Magnetic moments of CoNi11O16 (P-4m2)

The starting structure is that of Mn11ZnO16 (C222), with Mn replaced by Ni, and Zn replaced by Co.

Method
VASP relaxed the atoms and the lattice in PBE+U, with PBE PAW potentials (O, Co, Ni_pv), a 520 eV cutoff, Gaussian smearing of 0.05 eV, U = 3.32 eV on Co d, U = 6.2 eV on Ni d and 4×4×3 k-points along the computed cell's own vectors. r2SCAN was run once at that geometry, with no U, from the same starting spins. The spins are collinear and spin–orbit coupling is left out, so no moment has an orbital part. An atom's moment is the part within a sphere round it, so the atoms' moments needn't add up to the cell's. In a test, such moments on V to Ni lay typically 0.2 to 0.4 μB from measured ordered moments. In a test, a search of spin orders like the one below ended with antiparallel spins for three in four known antiferromagnets, and with parallel ones for seven in eight ferromagnets.

Computing times, on virtual CPUs of a shared server
Method | k-points | Work | Runs | Total CPU time
PBE+U (VASP) | 4×4×3 | 1 cell of 28 atoms, relaxed | 28 | 47 h
r2SCAN (VASP) | 4×4×3 | 1 cell of 28 atoms, fixed geometry | 1 | 1.8 h
A total includes any relaxation, mostly from another method's geometry, and further runs for band edges, spin states, other properties or references, whose cells and meshes can differ.

In a metal, r2SCAN tends to overstate moments. The PBE+U formation energy is against the pure elements, each relaxed by the same method but with no U on Co or Ni. It includes the fitted corrections of Wang et al. (2021) that the Materials Project uses: −0.687 eV for each O, −1.638 eV for each Co and −2.541 eV for each Ni. In a test on known compounds, such values lay typically 0.05 eV per atom from measured enthalpies, and over 0.18 in one case of ten. It doesn't show whether the crystal is stable against other compounds.

Structure
The crystal is tetragonal, P-4m2 (No. 115), with a = 5.852 Å, c = 8.251 Å. These and the sites are of the conventional cell, and the computed one has 28 atoms.

Element | Site | Position | Spin moment in PBE+U (μB) | Spin moment in r2SCAN (μB)
O | 4k | 0.2373, 1/2, 0.3678 | 0.22 | 0.12
O | 4k | 1/2, 0.2612, 0.1186 | 0.22 | 0.13
O | 4j | 0, 0.2577, 0.1280 | 0.28 | 0.16
O | 4j | 0.2375, 0, 0.3804 | 0.22 | 0.14
Co | 1a | 0, 0, 0 | 3.01 | 2.87
Ni | 4j | 0, 0.2499, 0.3748 | −1.56 | −1.23
Ni | 4k | 0.2502, 1/2, 0.1244 | −1.57 | −1.23
Ni | 2g | 1/2, 0, 0.2501 | 2.03 | 1.79
Ni | 1c | 1/2, 1/2, 1/2 | 2.03 | 1.79

Results
Property | Method and value
Net spin moment of the 28-atom cell | PBE+U gives 1.00 μB, r2SCAN gives 1.00 μB
Formation energy | PBE+U gives −1.073 eV/atom
Volume | PBE+U gives 10.09 Å³ per atom

In PBE+U the state given has antiparallel spins that don't cancel, and no gap or one of under 0.1 eV. Its spins started with sizes of 4 μB on Co and 3 μB on Ni. The crystal was first relaxed from a start with parallel spins, and two other patterns of signs were then tried at that geometry. The lower lay 177 meV per atom of Co or Ni below the first state, so it was relaxed in its turn and is the one given. The first had parallel spins, with a net moment of 25.00 μB for this cell. An order that wasn't tried may lie lower. The relaxation kept the symmetry of the atoms and their starting spins. Any distortions of under 0.02 Å were then averaged out. The crystal started in the space group C222 and ended in P-4m2. That change may belong to this one state at 0 K, and need not be seen in a sample.